Hexagonal Cs2NbVS4 from first principles

Cs2NbVS4 was modelled from Na2NbVS4 (P-6m2) by replacing Na by Cs.

Structure relaxed by PBEsol in the program VASP. Relaxed separately: the machine-learned potential SevenNet-0, r2SCAN (GPAW) and TM (VASP).

Computing times, on virtual CPUs of a shared Intel Xeon server
Method | k-points | One run
PBEsol (VASP) | 8×8×2 | not given
r2SCAN (GPAW) | 8×8×2 | 4.6 min on 2 CPUs
TM (VASP) | 8×8×2 | not given
SevenNet-0 | n/a | under 1 s on 1 CPU
PBEsol+DMFT (w2dynamics) | 14×14×2 | not given
One run is the wall time to compute the 8-atom cell from scratch, at fixed geometry with those k-points, plus any analysis of its bands, orbitals and charges, which differs between methods. DMFT's k-points and times are for primitive cells, which can have fewer atoms, and one run covers its bands and all the iterations of its loop.

The formation energy's elemental references include the S8 molecule. TM is Tao and Mo's meta-GGA, which comes from an expansion of the density matrix.

The crystal is hexagonal (P-6m2). Its primitive cell in JSON:
{"lattice_angstrom": [[3.4335, 0.0, 0.0], [-1.7168, 2.9735, 0.0], [0.0, 0.0, 16.4472]], "species": ["Cs", "Cs", "S", "S", "S", "S", "V", "Nb"], "fractional": [[0.0, 0.0, 0.2533], [0.0, 0.0, 0.7467], [0.3333, 0.6667, 0.0923], [0.3333, 0.6667, 0.9077], [0.6667, 0.3333, 0.415], [0.6667, 0.3333, 0.585], [0.0, 0.0, 0.5], [0.0, 0.0, 0.0]]}

Nb has 6 S at 2.50 Å; V has 6 S at 2.43 Å.

Property | PBEsol | SevenNet-0 | r2SCAN | TM
Formation energy (eV/atom) | −1.065 | −0.920 | −1.163 | −1.103
Volume per atom (Å³) | 20.99 | 22.53 | 22.03 | 21.50
Bulk modulus (GPa) | 74 | 56 | 70 | n/a
Shear modulus (GPa) | 47 | 22 | 46 | n/a
Debye temperature from elasticity (K) | 355 | 251 | 353 | n/a
Highest TO phonon at Γ (cm⁻¹) | 413 | 378 | 397 | n/a

It has no band gap in PBEsol. Dynamical mean-field theory (PBEsol+DMFT in w2dynamics; U = 3 eV and J = 0.48 eV on Nb d; U = 4.9 eV and J = 0.64 eV on V d; a static U of 3 eV on S p) describes the paramagnet at 600 K. Such results depend on U and J, and some true Mott insulators stay metals. The paramagnet is a Fermi liquid. It has a mass enhancement of 1.6 and no large unscreened d moment.

At 0 K, PBEsol finds no imaginary vibration at the zone centre.